Relaxed structures: Pb3O4

In Pb3O4, one O atom in 16 (4-fold site) was replaced by B, As or Se. All runs used one cell of 28 atoms, in which the atoms and the lattice relaxed.

B substituting for O (4-fold site) in Pb3O4 (Pbam), 1 in 16, spin-polarized, relaxed in PBEsol (our DFT code) (doubtful: it relaxed to a cell whose proportions differ from the given one's by over 8%):
28
Lattice="0 0 6.9697 6.6653 -0.0082 3.4848 -0.0122 10.086 0" pbc="T T T"
Pb 3.144 1.95 1.742
O 2.219 4.152 1.742
B 1.317 9.176 1.742
O 5.52 8.119 3.394
Pb 0.08 0.047 3.506
O 0.996 2.1 3.502
O 4.269 3.068 3.471
Pb 3.315 5 3.495
O 2.382 6.933 3.509
O 5.513 0.946 5.227
Pb 3.232 1.886 5.227
Pb 6.512 3.136 5.227
O 2.218 4.177 5.227
O 4.53 5.816 5.227
Pb 0.146 6.976 5.227
Pb 6.507 6.989 5.227
Pb 3.343 8.226 5.227
O 1.142 9.103 5.227
Pb 0.08 0.047 6.948
O 2.382 6.933 6.946
O 0.996 2.1 6.953
O 4.269 3.068 6.984
Pb 3.315 5 6.959
O 5.52 8.119 7.061
O 5.642 0.849 8.712
Pb 6.587 3.183 8.712
O 4.429 5.906 8.712
Pb 3.551 7.996 8.712

B substituting for O (4-fold site) in Pb3O4 (Pbam), 1 in 16, spin-polarized, relaxed in r2SCAN (our DFT code):
28
Lattice="0 0 6.9743 6.944 -0.0158 3.4871 -0.0242 10.1009 0" pbc="T T T"
Pb 3.444 1.976 1.744
Pb 0.02 3.167 1.744
O 2.404 4.111 1.744
B 1.205 9.113 1.744
O 5.699 8.13 3.393
Pb 0.044 0.051 3.512
O 1.041 2.064 3.492
O 4.468 3.106 3.476
Pb 3.465 5.005 3.495
O 2.513 6.911 3.528
O 5.804 1.028 5.231
Pb 3.586 1.884 5.231
Pb 0.124 3.206 5.231
O 2.394 4.168 5.231
O 4.708 5.789 5.231
Pb 6.518 7.032 5.231
Pb 3.233 8.26 5.231
O 1.077 9.059 5.231
Pb 0.044 0.051 6.949
O 2.513 6.911 6.934
O 1.041 2.064 6.969
O 4.468 3.106 6.986
Pb 3.465 5.005 6.966
O 5.699 8.13 7.069
O 5.943 0.863 8.718
O 4.546 5.932 8.718
Pb 6.891 6.971 8.718
Pb 3.603 8.012 8.718

B substituting for O (4-fold site) in Pb3O4 (Pbam), 1 in 16, spin-polarized, relaxed in r2SCAN+rVV10 (our DFT code) (doubtful: it relaxed to a cell whose proportions differ from the given one's by over 8%):
28
Lattice="0 0 6.9403 6.7057 0.0024 3.4701 0.0034 10.0252 0" pbc="T T T"
Pb 3.223 1.93 1.735
O 2.257 4.127 1.735
B 1.325 9.14 1.735
O 5.585 8.064 3.387
Pb 0.075 0.048 3.496
O 0.978 2.098 3.493
O 4.287 3.054 3.466
Pb 3.335 4.976 3.482
O 2.427 6.906 3.5
O 5.559 0.965 5.205
Pb 3.303 1.851 5.205
Pb 6.592 3.152 5.205
O 2.236 4.158 5.205
O 4.526 5.795 5.205
Pb 0.137 6.919 5.205
Pb 6.529 6.891 5.205
Pb 3.351 8.201 5.205
O 1.14 9.03 5.205
Pb 0.075 0.048 6.914
O 0.978 2.098 6.917
O 4.287 3.054 6.944
Pb 3.335 4.976 6.928
O 2.427 6.906 6.911
O 5.585 8.064 7.024
O 5.672 0.833 8.675
Pb 6.681 3.223 8.675
O 4.445 5.891 8.675
Pb 3.575 7.964 8.675

B substituting for O (4-fold site) in Pb3O4 (Pbam), 1 in 16, spin-polarized, relaxed in LDA (CP2K) (doubtful: it relaxed to a cell whose proportions differ from the given one's by over 8%):
28
Lattice="0 0 6.8405 6.5827 -0.0133 3.4203 -0.0183 9.8387 0" pbc="T T T"
Pb 3.192 1.857 1.71
O 2.215 4.029 1.71
B 1.281 8.98 1.71
O 5.435 7.926 3.325
Pb 0.079 0.043 3.439
O 0.976 2.049 3.445
O 4.236 2.98 3.411
Pb 3.271 4.866 3.432
O 2.332 6.758 3.435
O 5.464 0.929 5.13
Pb 3.239 1.805 5.13
Pb 6.491 3.078 5.13
O 2.212 4.05 5.13
O 4.418 5.713 5.13
Pb 0.086 6.796 5.13
Pb 6.44 6.784 5.13
Pb 3.27 8.024 5.13
O 1.082 8.883 5.13
Pb 0.079 0.043 6.822
O 0.976 2.049 6.816
Pb 3.271 4.866 6.829
O 2.332 6.758 6.826
O 4.236 2.98 6.85
O 5.435 7.926 6.936
O 5.554 0.843 8.551
Pb 6.533 3.128 8.551
O 4.35 5.766 8.551
Pb 3.438 7.806 8.551

Se substituting for O (4-fold site) in Pb3O4 (Pbam), 1 in 16, relaxed in HSE06 (our DFT code):
28
Lattice="0 0 6.9461 7.5637 -0.3482 3.4731 -0.5271 10.2546 0" pbc="T T T"
Pb 0.235 3.313 1.737
O 2.532 3.888 1.737
Se 1.001 9.554 1.737
Pb 7.262 -0.156 3.421
O 0.747 2.08 3.534
O 4.727 3.008 3.505
Pb 3.601 4.802 3.459
O 2.535 6.628 3.465
O 5.876 8.03 3.512
O 6.192 0.627 5.21
Pb 3.979 1.726 5.21
Pb 0.301 3.454 5.21
O 2.564 3.898 5.21
O 4.607 5.833 5.21
Pb 6.798 6.79 5.21
Pb 3.385 7.799 5.21
O 0.23 9.536 5.21
O 0.747 2.08 6.886
O 4.727 3.008 6.915
O 5.876 8.03 6.907
Pb 7.262 -0.156 6.999
Pb 3.601 4.802 6.96
O 2.535 6.628 6.954
O 6.082 0.574 8.683
Pb 3.988 1.74 8.683
O 4.671 5.735 8.683
Pb 6.993 7.061 8.683
Pb 3.55 7.775 8.683

Se substituting for O (4-fold site) in Pb3O4 (Pbam), 1 in 16, relaxed in PBEsol (our DFT code) (doubtful: it relaxed to a cell whose proportions differ from the given one's by over 8%):
28
Lattice="0 0 6.9515 6.955 -0.166 3.4757 -0.2367 10.2313 0" pbc="T T T"
Pb 3.378 1.956 1.738
O 2.232 4.127 1.738
Pb -0.143 6.98 1.738
Se 1.36 9.51 1.738
Pb 6.743 -0.057 3.411
O 4.368 3.07 3.54
Pb 3.362 4.979 3.473
O 2.417 6.907 3.496
O 5.742 8.057 3.521
O 0.768 2.066 3.551
O 5.648 0.77 5.214
Pb 3.283 1.873 5.214
Pb 6.76 3.003 5.214
Pb -0.036 3.381 5.214
O 2.224 4.108 5.214
O 4.5 5.89 5.214
Pb 0.123 7.245 5.214
Pb 3.535 8.044 5.214
O 0.736 9.451 5.214
O 0.768 2.066 6.877
O 4.368 3.07 6.887
O 2.417 6.907 6.931
O 5.742 8.057 6.907
Pb 6.743 -0.057 7.016
Pb 3.362 4.979 6.954
O 5.52 0.628 8.689
O 4.576 5.75 8.689
Pb 3.798 7.923 8.689

Se substituting for O (4-fold site) in Pb3O4 (Pbam), 1 in 16, relaxed in r2SCAN (our DFT code):
28
Lattice="0 0 6.9659 7.2507 -0.2713 3.483 -0.4011 10.2561 0" pbc="T T T"
Pb -0.001 3.223 1.741
O 2.373 3.999 1.741
Se 1.164 9.53 1.741
Pb 6.997 -0.127 3.422
O 4.538 3.037 3.537
Pb 3.468 4.897 3.471
O 2.469 6.782 3.479
O 5.79 8.023 3.523
O 0.773 2.069 3.553
O 5.932 0.711 5.224
Pb 3.6 1.807 5.224
Pb 0.123 3.411 5.224
O 2.385 3.997 5.224
O 4.534 5.876 5.224
Pb 6.764 6.773 5.224
Pb -0.269 7.321 5.224
Pb 3.41 7.939 5.224
O 0.467 9.495 5.224
O 0.773 2.069 6.896
O 4.538 3.037 6.912
O 5.79 8.023 6.926
Pb 6.997 -0.127 7.026
Pb 3.468 4.897 6.978
O 2.469 6.782 6.97
O 5.803 0.602 8.707
Pb 3.673 1.849 8.707
O 4.625 5.759 8.707
Pb 3.645 7.875 8.707

Se substituting for O (4-fold site) in Pb3O4 (Pbam), 1 in 16, relaxed in r2SCAN+rVV10 (our DFT code):
28
Lattice="0 0 6.9219 7.0157 -0.1692 3.4609 -0.2512 10.149 0" pbc="T T T"
Pb 3.443 1.91 1.73
O 2.262 4.082 1.73
Se 1.322 9.418 1.73
Pb 6.796 -0.058 3.399
O 0.758 2.06 3.536
O 4.402 3.039 3.525
Pb 3.391 4.933 3.457
O 2.453 6.848 3.483
O 5.78 7.98 3.5
O 5.708 0.766 5.191
Pb 3.367 1.823 5.191
Pb 6.874 3.014 5.191
Pb 0.012 3.394 5.191
O 2.265 4.063 5.191
O 4.515 5.854 5.191
Pb 6.791 6.724 5.191
Pb 0.068 7.171 5.191
Pb 3.502 8.002 5.191
O 0.704 9.364 5.191
O 0.758 2.06 6.847
O 4.402 3.039 6.857
Pb 3.391 4.933 6.925
O 2.453 6.848 6.9
O 5.78 7.98 6.883
Pb 6.796 -0.058 6.984
O 5.581 0.618 8.652
O 4.592 5.713 8.652
Pb 3.803 7.88 8.652
